Cs2AgAuBr3Cl3 (Fmm2)

Cs2AgAuBr3Cl3 was modelled from Cs2AgAuCl6 (I4/mmm) by replacing 50% of the Cl by Br in an ordered pattern.

How was it computed?
The geometry is from r2SCAN (VASP, 450 eV cutoff) under symmetry constraints. Single-point runs followed with the hybrid HSE06@PBE (GPAW). Values from PBEsol (VASP) follow a separate relaxation.

Computing times, on virtual CPUs of a shared Intel Xeon server
Method | k-points | One run
r2SCAN (VASP) | 5×5×5 | not given
r2SCAN (GPAW) | 5×5×5 | 14 min on 8 CPUs
PBEsol (VASP) | 5×5×5 | not given
rSCAN (Quantum ESPRESSO) | 5×5×5 | not given
HSE06@PBE (GPAW) | 3×3×3 | 4.5 min on 4 CPUs
One run is the wall time to compute the 10-atom cell from scratch, at fixed geometry with those k-points, plus any analysis of its bands, orbitals and charges, which differs between methods.

The formation energy's elemental references include the Br2 molecule.

Where are the atoms?
The crystal is orthorhombic, Fmm2 (No. 42), with a = 10.476 Å, b = 10.725 Å, c = 11.430 Å. Its sites are Br 4a (0, 0, 0.2864), 8c (0, 0.2671, 0.4986); Cl 8d (0.2772, 0, 0.4992), 4a (0, 0, 0.7158); Ag 4a (0, 0, 0.5063); Cs 8b (1/4, 1/4, 0.2482); Au 4a (0, 0, 0.9994).

What does the calculation predict?
Property | r2SCAN | HSE06@PBE | PBEsol
Band gap (eV) | 0.61 | 1.33 | 0.43
Formation energy (eV/atom) | −1.254 | n/a | −1.101
Volume per atom (Å³) | 32.10 | n/a | 30.67
Harmonic-mean electron mass (m_e) | 0.314 | n/a | 0.227
Harmonic-mean hole mass (m_e) | 0.32 | n/a | 0.25

In r2SCAN the gap is indirect; the valence edge is mainly Ag d and Br p; the conduction edge is mainly Au d and Br p. Local-orbital optB88-vdW in the program SIESTA disagrees on the band gap, giving 0.00 eV. The machine-learned potential MACE-MPA-0 disagrees on the volume per atom, giving 34.52 Å³.

What is known of its stability?
At 0 K, the machine-learned potential MACE-MPA-0 finds a vibration that is very soft or unstable. Its r2SCAN energy of mixing from Cs2AgAuCl6 and Cs2AgAuBr6 in the I4/mmm structure is +4 meV/atom.